Relaxed structures: HfZrNb2N4

One point defect at a time was put into HfZrNb2N4: N vacancy (next to 3 Nb and 3 Zr); Hf-on-Zr antisite; Hf vacancy. The perfect cell has 32 atoms. Its lattice was held, and the atoms relaxed.

A neutral N vacancy (next to 3 Nb and 3 Zr) in HfZrNb2N4 (P-6m2), 32-atom cell, relaxed in r2SCAN:
{"group": "P3m1", "cell": {"a": 6.097, "c": 11.127}, "sites": [["Hf", "1b", "1/3", "2/3", 0.9999], ["Hf", "3d", 0.3332, 0.1666, 0.9982], ["N", "1a", 0, 0, 0.1264], ["N", "1a", 0, 0, 0.3688], ["N", "1a", 0, 0, 0.8686], ["N", "3d", 0.0002, 0.5001, 0.1268], ["N", "3d", 0.0018, 0.5009, 0.3685], ["N", "3d", 0.5001, 0.0003, 0.874], ["N", "3d", 0.5008, 0.0016, 0.6331], ["Nb", "1c", "2/3", "1/3", 0.2482], ["Nb", "1c", "2/3", "1/3", 0.75], ["Nb", "3d", 0.1666, 0.3331, 0.2494], ["Nb", "3d", 0.1691, 0.3383, 0.75], ["Zr", "1b", "1/3", "2/3", 0.5037], ["Zr", "3d", 0.3371, 0.1686, 0.5013]]}

A neutral N vacancy (next to 3 Nb and 3 Zr) in HfZrNb2N4 (P-6m2), 32-atom cell, relaxed in PBEsol:
{"group": "P3m1", "cell": {"a": 6.067, "c": 11.017}, "sites": [["Hf", "1b", "1/3", "2/3", 0.9999], ["Hf", "3d", 0.333, 0.1665, 0.9981], ["N", "1a", 0, 0, 0.1272], ["N", "1a", 0, 0, 0.3695], ["N", "1a", 0, 0, 0.8675], ["N", "3d", 0.0003, 0.5001, 0.1274], ["N", "3d", 0.0012, 0.5006, 0.3686], ["N", "3d", 0.5002, 0.0004, 0.8735], ["N", "3d", 0.5007, 0.0014, 0.6326], ["Nb", "1c", "2/3", "1/3", 0.2481], ["Nb", "1c", "2/3", "1/3", 0.7497], ["Nb", "3d", 0.1665, 0.3331, 0.2498], ["Nb", "3d", 0.1691, 0.3382, 0.7503], ["Zr", "1b", "1/3", "2/3", 0.5034], ["Zr", "3d", 0.3368, 0.1684, 0.5009]]}

A neutral Hf-on-Zr antisite in HfZrNb2N4 (P-6m2), 32-atom cell, relaxed in r2SCAN:
{"group": "P-6m2", "cell": {"a": 6.097, "c": 11.127}, "sites": [["Hf", "1a", 0, 0, 0], ["Hf", "1b", 0, 0, 0.5], ["Hf", "3j", 0.0002, 0.5001, 0], ["N", "2i", "2/3", "1/3", 0.1274], ["N", "2i", "2/3", "1/3", 0.3687], ["N", "6n", 0.165, 0.33, 0.3697], ["N", "6n", 0.1668, 0.3337, 0.1276], ["Nb", "2h", "1/3", "2/3", 0.2499], ["Nb", "6n", 0.3334, 0.1667, 0.2491], ["Zr", "3k", 0.5002, 0.0003, 0.5]]}

A neutral Hf-on-Zr antisite in HfZrNb2N4 (P-6m2), 32-atom cell, relaxed in PBEsol:
{"group": "P-6m2", "cell": {"a": 6.067, "c": 11.017}, "sites": [["Hf", "1a", 0, 0, 0], ["Hf", "1b", 0, 0, 0.5], ["Hf", "3j", 0.0001, 0.5001, 0], ["N", "2i", "2/3", "1/3", 0.1279], ["N", "2i", "2/3", "1/3", 0.369], ["N", "6n", 0.1652, 0.3305, 0.3698], ["N", "6n", 0.1669, 0.3337, 0.1281], ["Nb", "2h", "1/3", "2/3", 0.25], ["Nb", "6n", 0.3334, 0.1667, 0.2493], ["Zr", "3k", 0.5002, 0.0003, 0.5]]}

A neutral Hf vacancy in HfZrNb2N4 (P-6m2), 32-atom cell, relaxed in r2SCAN:
{"group": "P-6m2", "cell": {"a": 6.097, "c": 11.127}, "sites": [["Hf", "3j", 0.0126, 0.5063, 0], ["N", "2i", "2/3", "1/3", 0.1225], ["N", "2i", "2/3", "1/3", 0.3685], ["N", "6n", 0.1649, 0.3298, 0.369], ["N", "6n", 0.1732, 0.3464, 0.1291], ["Nb", "2h", "1/3", "2/3", 0.253], ["Nb", "6n", 0.3301, 0.165, 0.2454], ["Zr", "1b", 0, 0, 0.5], ["Zr", "3k", 0.5003, 0.0005, 0.5]]}

A neutral Hf vacancy in HfZrNb2N4 (P-6m2), 32-atom cell, relaxed in PBEsol:
{"group": "P-6m2", "cell": {"a": 6.067, "c": 11.017}, "sites": [["Hf", "3j", 0.0115, 0.5057, 0], ["N", "2i", "2/3", "1/3", 0.1236], ["N", "2i", "2/3", "1/3", 0.3681], ["N", "6n", 0.1648, 0.3296, 0.3689], ["N", "6n", 0.1725, 0.345, 0.1296], ["Nb", "2h", "1/3", "2/3", 0.2533], ["Nb", "6n", 0.3304, 0.1652, 0.2456], ["Zr", "1b", 0, 0, 0.5], ["Zr", "3k", 0.5003, 0.0005, 0.5]]}
